Relaxed structures: Ti3Pd2PtIn3

In Ti3Pd2PtIn3, every Ti atom was replaced by Zr or Ta. Each began in the structure of Ti3Pd2PtIn3, and the atoms and the lattice relaxed within its symmetry.

Ti3Pd2PtIn3 (P-62m), spin-polarized, relaxed in r2SCAN+rVV10:
{"group": "P-62m", "cell": {"a": 7.611, "c": 3.116}, "sites": [["In", "3g", 0, 0.7067, 0.5], ["Pd", "2d", "1/3", "2/3", 0.5], ["Pt", "1a", 0, 0, 0], ["Ti", "3f", 0, 0.3748, 0]]}

Zr3Pd2PtIn3 (P-62m), unstable to distortion according to a learned potential, relaxed in PBEsol:
{"group": "P-62m", "cell": {"a": 7.433, "c": 3.589}, "sites": [["In", "3g", 0, 0.7273, 0.5], ["Pd", "2d", "1/3", "2/3", 0.5], ["Pt", "1a", 0, 0, 0], ["Zr", "3f", 0, 0.3932, 0]]}

Zr3Pd2PtIn3 (P-62m), unstable to distortion according to a learned potential, relaxed in r2SCAN+rVV10:
{"group": "P-62m", "cell": {"a": 7.444, "c": 3.628}, "sites": [["In", "3g", 0, 0.7287, 0.5], ["Pd", "2d", "1/3", "2/3", 0.5], ["Pt", "1a", 0, 0, 0], ["Zr", "3f", 0, 0.3939, 0]]}

Zr3Pd2PtIn3 (P-62m), unstable to distortion according to a learned potential, relaxed in HSE06:
{"group": "P-62m", "cell": {"a": 7.468, "c": 3.624}, "sites": [["In", "3g", 0, 0.7288, 0.5], ["Pd", "2d", "1/3", "2/3", 0.5], ["Pt", "1a", 0, 0, 0], ["Zr", "3f", 0, 0.3934, 0]]}

Zr3Pd2PtIn3 (P-62m), unstable to distortion according to a learned potential, relaxed in HISS:
{"group": "P-62m", "cell": {"a": 7.45, "c": 3.621}, "sites": [["In", "3g", 0, 0.7294, 0.5], ["Pd", "2d", "1/3", "2/3", 0.5], ["Pt", "1a", 0, 0, 0], ["Zr", "3f", 0, 0.3936, 0]]}

Ta3Pd2PtIn3 (P-62m), relaxed in PBEsol:
{"group": "P-62m", "cell": {"a": 7.729, "c": 3.016}, "sites": [["In", "3g", 0, 0.7037, 0.5], ["Pd", "2d", "1/3", "2/3", 0.5], ["Pt", "1a", 0, 0, 0], ["Ta", "3f", 0, 0.3679, 0]]}

Ta3Pd2PtIn3 (P-62m), relaxed in r2SCAN+rVV10:
{"group": "P-62m", "cell": {"a": 7.719, "c": 3.048}, "sites": [["In", "3g", 0, 0.7053, 0.5], ["Pd", "2d", "1/3", "2/3", 0.5], ["Pt", "1a", 0, 0, 0], ["Ta", "3f", 0, 0.3688, 0]]}

Ta3Pd2PtIn3 (P-62m), relaxed in HSE06:
{"group": "P-62m", "cell": {"a": 7.659, "c": 3.132}, "sites": [["In", "3g", 0, 0.7094, 0.5], ["Pd", "2d", "1/3", "2/3", 0.5], ["Pt", "1a", 0, 0, 0], ["Ta", "3f", 0, 0.3726, 0]]}

Ta3Pd2PtIn3 (P-62m), relaxed in HISS:
{"group": "P-62m", "cell": {"a": 7.637, "c": 3.123}, "sites": [["In", "3g", 0, 0.7095, 0.5], ["Pd", "2d", "1/3", "2/3", 0.5], ["Pt", "1a", 0, 0, 0], ["Ta", "3f", 0, 0.3723, 0]]}

Zr3Pd2PtIn3 (P-62m), held on the lattice of Ti3Pd2PtIn3, relaxed in r2SCAN:
{"group": "P-62m", "cell": {"a": 7.633, "c": 3.136}, "sites": [["In", "3g", 0, 0.7128, 0.5], ["Pd", "2d", "1/3", "2/3", 0.5], ["Pt", "1a", 0, 0, 0], ["Zr", "3f", 0, 0.3794, 0]]}

Zr3Pd2PtIn3 (P-62m), held on the lattice of Ti3Pd2PtIn3, relaxed in PBEsol:
{"group": "P-62m", "cell": {"a": 7.554, "c": 3.127}, "sites": [["In", "3g", 0, 0.7122, 0.5], ["Pd", "2d", "1/3", "2/3", 0.5], ["Pt", "1a", 0, 0, 0], ["Zr", "3f", 0, 0.3795, 0]]}

Zr3Pd2PtIn3 (P-62m), held on the lattice of Ti3Pd2PtIn3, relaxed in r2SCAN+rVV10:
{"group": "P-62m", "cell": {"a": 7.611, "c": 3.116}, "sites": [["In", "3g", 0, 0.7121, 0.5], ["Pd", "2d", "1/3", "2/3", 0.5], ["Pt", "1a", 0, 0, 0], ["Zr", "3f", 0, 0.3789, 0]]}

Zr3Pd2PtIn3 (P-62m), held on the lattice of Ti3Pd2PtIn3, relaxed in HSE06:
{"group": "P-62m", "cell": {"a": 7.659, "c": 3.107}, "sites": [["In", "3g", 0, 0.712, 0.5], ["Pd", "2d", "1/3", "2/3", 0.5], ["Pt", "1a", 0, 0, 0], ["Zr", "3f", 0, 0.3784, 0]]}

Zr3Pd2PtIn3 (P-62m), held on the lattice of Ti3Pd2PtIn3, relaxed in HISS:
{"group": "P-62m", "cell": {"a": 7.673, "c": 3.15}, "sites": [["In", "3g", 0, 0.7142, 0.5], ["Pd", "2d", "1/3", "2/3", 0.5], ["Pt", "1a", 0, 0, 0], ["Zr", "3f", 0, 0.3793, 0]]}
